Computed properties of Ti4TaCN4 (Imm2)

This crystal was derived from Ti4MoCN4 (Imm2; itself made from TiN by substitution) by replacing Mo by Ta.

How was it computed?
Our DFT code relaxed the cell in PBE, with our DFT code's soft PAW datasets, plane waves to 420 eV, Gaussian smearing of 0.1 eV. A copy was also relaxed with the machine-learned potential SevenNet-0.

Computing times, on virtual CPUs of a shared Intel Xeon (Granite Rapids) server
Method | k-points | One run
PBE (our DFT code) | 11×11×11 | 3.8 min on 1 CPU
r2SCAN (VASP) | 11×11×11 | not given
SevenNet-0 | n/a | under 1 s on 1 CPU
One run is the wall time to compute the 10-atom cell from scratch, at fixed geometry with those k-points, plus any analysis of its bands, orbitals and charges, which differs between methods.

The density of states is a broadened average over interpolated bands, and can be 20% or more from the value at the Fermi level itself. The formation energy's elemental references include diamond-cubic C.

What does the calculation predict?
Property | PBE | SevenNet-0
Formation energy (eV/atom) | −1.420 | −1.510
Volume per atom (Å³) | 9.96 | 9.94
Bulk modulus (GPa) | n/a | 284
Density of states at E_F (states/eV per atom) | 0.41 | n/a

It has no band gap in PBE, and the states at the Fermi level are mainly Ti d. The tight-binding model GFN1-xTB has no result, as it failed a test of convergence.

What is known of its stability?
At 0 K, SevenNet-0 finds no imaginary vibration in a supercell of 80 atoms.

Where are the atoms?
The crystal is orthorhombic (Imm2). Its primitive cell in POSCAR format:
Ti4TaCN4
1.0
0 0 3.0411
4.2964 0 0
-2.1482 7.6207 -1.5205
C N Ti Ta
1 4 4 1
Direct
0.3997 0.8997 0.7994
0.9982 0.4982 0.9965
0.6008 0.1008 0.2017
0.2015 0.7015 0.4031
0.7997 0.2997 0.5993
0.9966 0.9966 0.9933
0.2025 0.2025 0.405
0.8019 0.8019 0.6038
0.3989 0.3989 0.7978
0.6001 0.6001 0.2002